Tetragonal YbIn from first principles

YbIn was derived from YbGa (P4/mmm) by replacing Ga by In. Relaxed with PBEsol (our DFT code) in place of PBEsol (VASP), this cell has proportions that differ by 3%, so its geometry is uncertain.

PBEsol: plane-wave DFT (VASP), gave the structure
HSE06: hybrid DFT (our DFT code), relaxed for itself
r2SCAN-L: meta-GGA DFT (VASP), relaxed for itself

Computing times, on virtual CPUs of a shared AMD EPYC server
Method | k-points | One run
PBEsol (VASP) | 11×11×11 | not given
r2SCAN-L (VASP) | 11×11×11 | not given
r2SCAN (our DFT code) | 11×11×11 | 16 s on 1 CPU
HSE06 (our DFT code) | 9×9×9 | 78 s on 4 CPUs
HSEsol (our DFT code) | 9×9×9 | 74 s on 4 CPUs
One run is the wall time to compute the 2-atom cell from scratch, at fixed geometry with those k-points, plus any analysis of its bands, orbitals and charges, which differs between methods.

PBEsol: The 4f electrons are frozen in the core as in Yb2+, so there are no 4f levels or moments. r2SCAN-L: The 4f electrons are frozen in the core as in Yb2+, so there are no 4f levels or moments. PBEsol (VASP): With the Yb_2 pseudopotential, volumes can be far from those in all-electron runs with the same functional: YbO's is 5% smaller and YbF2's over 10% smaller, while YbS's is 4% larger. r2SCAN-L (VASP): With the Yb_2 pseudopotential, volumes can be far from those in all-electron runs with the same functional: YbO's is 5% smaller and YbF2's over 10% smaller, while YbS's is 4% larger. HSE06 tends to make a metal's bands too wide and its moments too large, so a GGA is often nearer to measurement. r2SCAN-L is an orbital-free form of r2SCAN, which takes the density's Laplacian in place of the kinetic energy density. The density of states is a broadened average over interpolated bands, and can be 20% or more from the value at the Fermi level itself. A review of the runs doubts the density of states from PBEsol (PySCF), PBEsol (Elk), LDA+SOC (our DFT code) and r2SCAN (our DFT code), as the average over energy may be far from the value at the Fermi level itself, and can even change the other way.

data_YbIn
_symmetry_space_group_name_H-M 'P4/mmm'
_symmetry_Int_Tables_number 123
_cell_length_a 3.688
_cell_length_b 3.688
_cell_length_c 3.811
_cell_angle_alpha 90
_cell_angle_beta 90
_cell_angle_gamma 90
loop_
_atom_site_label
_atom_site_fract_x
_atom_site_fract_y
_atom_site_fract_z
In1 0.5 0.5 0.5
Yb1 0 0 0

Formation energy (eV/atom): PBEsol gives −0.573, HSE06 gives −0.481
Volume per atom (Å³): PBEsol gives 25.92, HSE06 gives 28.71, r2SCAN-L gives 27.11
Bulk modulus (GPa): PBEsol gives 42
Density of states at E_F (states/eV per atom): PBEsol gives 0.43, HSE06 gives 0.43, r2SCAN-L gives 0.42

It has no band gap in PBEsol, and the states at the Fermi level are mainly In p, Yb d and Yb p. It has none in HSE06 either. Local-orbital PBEsol in the program PySCF disagrees on the density of states at E_F, giving 2.91 states/eV per atom. All-electron PBEsol in the program Elk disagrees on the density of states at E_F, giving 1.90 states/eV per atom.

A sample of this composition has been made, with a cell that fits Pm-3m (McMasters et al., 1971).

At 0 K, PBEsol finds no imaginary vibration at the zone centre. PBEsol in our DFT code and LDA+SOC in our DFT code relax the crystal into a higher symmetry, or very nearly so.